Relaxed structures: InScGaAlO6

A uniaxial stress strained InScGaAlO6 along [0001]. Positive strain is tensile. Indices refer to the conventional cell of the ordered crystal (R3). The atoms and the rest of the lattice relaxed, so that the only stress is the imposed one.

InScGaAlO6 (R3), -0.75% uniaxial strain along [0001], relaxed in PBEsol (VASP):
{"group": "R3", "cell": {"a": 5.137, "c": 13.848}, "sites": [["Al", "3a", 0, 0, 0.8467], ["Ga", "3a", 0, 0, 0.1481], ["In", "3a", 0, 0, 0.6336], ["O", "9b", 0.0058, 0.3021, 0.7575], ["O", "9b", 0.054, 0.7095, 0.9137], ["Sc", "3a", 0, 0, 0.358]]}

InScGaAlO6 (R3), +0.75% uniaxial strain along [0001], relaxed in PBEsol (VASP):
{"group": "R3", "cell": {"a": 5.118, "c": 14.057}, "sites": [["Al", "3a", 0, 0, 0.8462], ["Ga", "3a", 0, 0, 0.1491], ["In", "3a", 0, 0, 0.6345], ["O", "9b", 0.0056, 0.3025, 0.7575], ["O", "9b", 0.0537, 0.7095, 0.9133], ["Sc", "3a", 0, 0, 0.3576]]}

InScGaAlO6 (R3), +1.5% uniaxial strain along [0001], relaxed in PBEsol (VASP):
{"group": "R3", "cell": {"a": 5.109, "c": 14.162}, "sites": [["Al", "3a", 0, 0, 0.1541], ["Ga", "3a", 0, 0, 0.8504], ["In", "3a", 0, 0, 0.3651], ["O", "9b", 0.0108, 0.6239, 0.4202], ["O", "9b", 0.0361, 0.364, 0.9091], ["Sc", "3a", 0, 0, 0.6425]]}

InScGaAlO6 (R3), +1.5% uniaxial strain along [0001], other dimensions held, relaxed in PBEsol (VASP):
{"group": "R3", "cell": {"a": 5.127, "c": 14.162}, "sites": [["Al", "3a", 0, 0, 0.154], ["Ga", "3a", 0, 0, 0.8505], ["In", "3a", 0, 0, 0.3652], ["O", "9b", 0.011, 0.6243, 0.4202], ["O", "9b", 0.0362, 0.3641, 0.9091], ["Sc", "3a", 0, 0, 0.6424]]}
